Sc6NiZn5 (Cmmm)

The starting structure is a calculated one from the Alexandria database (agm006099164).

Method
r2SCAN: meta-GGA DFT (our DFT code), gave the structure
HSE06: hybrid DFT (our DFT code), at the r2SCAN geometry
PBEsol: plane-wave DFT (our DFT code), relaxed for itself
PET-OMat-S: machine-learned potential, relaxed for itself

Computing times, on virtual CPUs of a shared AMD EPYC server
Method | k-points | One run
r2SCAN (our DFT code) | 8×8×5 | 1.9 min on 1 CPU
r2SCAN (VASP) | 8×8×5 | not given
PBEsol (our DFT code) | 8×8×5 | 73 s on 1 CPU
r2SCAN+rVV10 (our DFT code) | 8×8×5 | 82 s on 1 CPU
HSE06 (our DFT code) | 8×8×5 | 2.5 min on 12 CPUs
HISS (our DFT code) | 8×8×5 | 1.7 min on 12 CPUs
PET-OMat-S | n/a | under 1 s on 1 CPU
One run is the wall time to compute the 12-atom cell from scratch, at fixed geometry with those k-points, plus any analysis of its bands, orbitals and charges, which differs between methods.

The properties listed below are for a state with no moment on Ni. HSE06 tends to make a metal's bands too wide and its moments too large, so a GGA is often nearer to measurement. The density of states is a broadened average over interpolated bands, and can be 20% or more from the value at the Fermi level itself.

Properties
Property | r2SCAN | HSE06 | PBEsol | PET-OMat-S
Formation energy (eV/atom) | −0.429 | n/a | −0.399 | −0.398
Volume per atom (Å³) | 17.95 | n/a | 17.49 | 18.28
Bulk modulus (GPa) | n/a | n/a | 89 | 78
Density of states within 0.4 eV of E_F (states/eV per atom) | 0.68 | 0.50 | 0.81 | n/a
Shear modulus (GPa) | n/a | n/a | 45 | 40
Debye temperature from elasticity (K) | n/a | n/a | 378 | 359
Highest phonon at Γ (cm⁻¹) | n/a | n/a | 253 | 236

It has no band gap in r2SCAN, and the states at the Fermi level are mainly Sc d. It has none in HSE06 or HISS either.

Stability
At 0 K, PBEsol finds no imaginary vibration at the zone centre.

Structure
The crystal is orthorhombic (Cmmm). Its primitive cell in fractional coordinates:
a, b, c = 7.372, 7.372, 6.596 Å; α, β, γ = 90°, 90°, 143.06°
Sc 0 0 0.2405
Sc 0 0 0.7595
Sc 0.6619 0.3381 0.2447
Sc 0.3381 0.6619 0.7553
Sc 0.3381 0.6619 0.2447
Sc 0.6619 0.3381 0.7553
Ni 0.5 0.5 0
Zn 0.5 0.5 0.5
Zn 0.8291 0.1709 0
Zn 0.1709 0.8291 0
Zn 0.8311 0.1689 0.5
Zn 0.1689 0.8311 0.5